Monoclinic CaTaVO6 from first principles

CaTaVO6 was derived from CaV2O6 (C2/m) by replacing 50% of the V by Ta in an ordered pattern.

How was it computed?
Structure relaxed by PBEsol in our DFT code. Also run on that structure: the hybrid HSE06 (our DFT code) and MVS (VASP).

Computing times, on virtual CPUs of a shared AMD EPYC server
Method | k-points | One run
PBEsol (our DFT code) | 8×8×4 | 83 s on 1 CPU
MVS (VASP) | 8×8×4 | not given
HISS (our DFT code) | 4×4×2 | 86 s on 1 CPU
HSE06 (our DFT code) | 4×4×2 | 65 s on 1 CPU
HSE06+BSE (VASP) | 7×7×4 | not given
One run is the wall time to compute the 9-atom cell from scratch, at fixed geometry with those k-points, plus any analysis of its bands, orbitals and charges, which differs between methods. The time of a method with +BSE in its name includes its semilocal bands and screening, but not the run whose gap it borrows.

MVS is the meta-GGA “made very simple”, a forerunner of SCAN.

Where are the atoms?
The crystal is monoclinic (Cm). Its primitive cell in POSCAR format:
CaTaVO6
1.0
5.3691 -1.8552 0.1678
5.3691 1.8552 0.1678
-1.6249 0 7.2092
O Ca Ta V
6 1 1 1
Direct
0.1083 0.1083 0.7671
0.8765 0.8765 0.2304
0.2401 0.2401 0.3891
0.7649 0.7649 0.5954
0.3845 0.3845 0.8728
0.6233 0.6233 0.1479
0.002 0.002 0.0013
0.2511 0.2511 0.6781
0.7494 0.7494 0.3179

What does the calculation predict?
Property | Method and value
Band gap (eV) | PBEsol gives 2.66, HSE06 gives 4.25, MVS gives 3.04
Formation energy (eV/atom) | PBEsol gives −2.786
Volume per atom (Å³) | PBEsol gives 16.07
Mean static permittivity | PBEsol gives 10.0
Harmonic-mean hole mass (m_e) | PBEsol gives 5.25, MVS gives 5.56
Long-wavelength refractive index | PBEsol gives 1.86

In PBEsol the gap is indirect; the valence edge is mainly O p; the conduction edge is mainly V d. Local-orbital PBEsol+U in the program SIESTA has no result, as its relaxation didn't settle in 14 steps. r2SCAN in our DFT code has no result, as its relaxation didn't settle in 14 steps. Excitons were added by the Bethe-Salpeter equation (HSE06+BSE, in VASP), on PBEsol bands moved rigidly to the gap of HSE06. In tests, such excitons' binding energies lay up to 35% above those of published calculations. The ions are held still. In a polar crystal their screening weakens the real binding, at times severalfold if it is well under 1 eV. HSE06's gap is often 1 to 3 eV too narrow in a wide-gap crystal, and about 1 eV in a thin film, which puts the excitons too low by as much, and an index up to 15% too high. In HSE06+BSE, the lowest direct exciton's binding energy is 2.15 eV and the lowest bright exciton's energy is 3.26 eV. The binding energy counts from the smallest direct gap, and that exciton is dark or weak.

What is known of its stability?
At 0 K, PBEsol finds almost no stiffness against one strain, though PBEsol in the program VASP finds no imaginary vibration at the zone centre.